Tetragonal Hg5Se2Te3 from first principles

This crystal was built from Zn5Se2Te3 (I-4m2; itself made from ZnTe by substitution) by replacing Zn by Hg.

Method
The geometry is from PBE (Quantum ESPRESSO, 45 Ry cutoff) under symmetry constraints. Single-point runs followed with the hybrid PBE0 (VASP). Values from the machine-learned potential PET-OMAD-S follow a separate relaxation.

Computing times, on virtual CPUs of a shared server
Method | k-points | One run
PBE (Quantum ESPRESSO) | 5×5×5 | 2.9 min on 4 CPUs
PBE0 (VASP) | 3×3×3 | not given
PET-OMAD-S | n/a | under 1 s on 1 CPU
One run is the wall time to compute the 10-atom cell from scratch, at fixed geometry with those k-points, plus any analysis of its bands, orbitals and charges, which differs between methods.

Spin-orbit coupling is left out of the properties listed below, though the crystal holds Hg and Te.

Structure
The crystal is tetragonal (I-4m2). Its primitive cell in extended XYZ format, in Å:
10
Lattice="0 -0.0003 -4.6227 0 4.6227 -0.0003 16.1358 -2.3112 2.3115" pbc="T T T"
Hg 12.739 2.311 -2.312
Hg 9.759 0 0
Hg 6.377 2.311 -2.312
Hg 3.397 0 0
Hg 0 2.311 -2.311
Se 11.25 2.311 0
Se 4.886 2.311 0
Te 8.068 0 -2.311
Te 1.701 0 -2.311
Te 14.435 0 -2.311

Properties
Property | Method and value
Band gap (eV) | PBE gives 0.00, PBE0 gives 0.44
Formation energy (eV/atom) | PBE gives −0.156, PET-OMAD-S gives −0.153
Volume per atom (Å³) | PBE gives 34.48, PET-OMAD-S gives 32.28
Bulk modulus (GPa) | PET-OMAD-S gives 44
Shear modulus (GPa) | PET-OMAD-S gives 12
Debye temperature from elasticity (K) | PET-OMAD-S gives 131
Highest TO phonon at Γ (cm⁻¹) | PET-OMAD-S gives 153

It has no band gap in PBE. The force field Stillinger-Weber disagrees on the highest TO phonon at Γ, giving 204 cm⁻¹. mBJ in the program VASP has no result, as it failed a test of convergence.

Stability
At 0 K, PBE in the program VASP finds no imaginary vibration at the zone centre, though PET-OMAD-S finds a vibration that is very soft or unstable.